Crystal record: ScTaC2 (R3m)

ScTaC2 was modelled from ScTaN2 (R3m) by replacing N by C.

Structure relaxed by PBEsol in our DFT code. Relaxed separately: the machine-learned potential SevenNet-0.

Computing times, on virtual CPUs of a shared AMD EPYC server
Method | k-points | One run
PBEsol (our DFT code) | 14×14×14 | 43 s on 1 CPU
r2SCAN (VASP) | 14×14×14 | not given
OFR2 (VASP) | 14×14×14 | not given
HSE06 (our DFT code) | 11×11×11 | 1.8 min on 4 CPUs
sX-LDA (VASP) | 12×12×12 | not given
RPA@r2SCAN (VASP) | n/a | not given
SevenNet-0 | n/a | under 1 s on 1 CPU
One run is the wall time to compute the 4-atom cell from scratch, at fixed geometry with those k-points, plus any analysis of its bands, orbitals and charges, which differs between methods. sX-LDA (VASP) takes its exact exchange from every second k-point along each axis. The RPA's time for a cell covers about twenty starts of its program, on the primitive cell and several k-meshes, which count as one run.

A machine-learned potential finds that this structure, once disturbed, distorts and gains at least 385 meV per atom. The formation energy's elemental references include diamond-cubic C. The plasma energy is the unscreened one, from the bands' slopes on the Fermi surface, which was sampled on a fine grid of its own, and not on the k-mesh. It is not the plasmon's energy, which is shifted by transitions between bands. Among metals that have been measured, Drude fits to optical data mostly come within 10% of such values for simple and noble metals. They are up to about 40% lower for transition metals and their compounds, and lower still for strongly correlated ones. The mean over directions is a root mean square. Spin-orbit coupling can matter with Ta: in tests on metals with 5d elements, it lowered the plasma energy by 5% typically and 17% at most. The product ρλ of resistivity and mean free path follows from the Fermi surface alone, which was sampled on a fine grid of its own, and not on the k-mesh. It assumes one mean free path λ for all electrons, and gives neither ρ nor λ by itself. The smaller it is, the less resistivity a thin film's or wire's surfaces add. As a guide to real films it is rough: among metals that have been measured, fits to resistivity against thickness match it for some, and are larger for most, at times tenfold. The mean over directions is a harmonic one. Spin-orbit coupling can matter with Ta: in tests on W and Pt, it raised ρλ by 10 to 25%.

The crystal is trigonal (R3m). Its primitive cell in fractional coordinates:
a, b, c = 3.145, 3.145, 5.837 Å; α, β, γ = 90°, 105.63°, 120°
C 0.138 0.569 0.707
C 0.8251 0.4126 0.2377
Sc 0.0052 0.0026 0.0078
Ta 0.6547 0.8274 0.4821

Method | Formation energy (eV/atom) | Volume per atom (Å³) | Drude plasma energy (mean over directions), in eV | Resistivity times mean free path, ρλ (mean over directions), in 10⁻¹⁶ Ω m²
PBEsol | −0.360 | 11.88 | 1.57 | 33.5
SevenNet-0 | −0.495 | 12.23 | n/a | n/a

It has no band gap in PBEsol, and the states at the Fermi level are mainly C p and Ta d. It has none in HSE06 or sX-LDA either.

At 0 K, PBEsol finds it unstable against strain. The RPA's numerical error is about 5 meV per atom in a crystal with a clear gap and 15 in one without, or at times three times that, so it doesn't resolve smaller differences. In RPA@r2SCAN (VASP), at the PBEsol geometry and so with some strain energy, this crystal's formation energy from the elements is −0.413 eV/atom.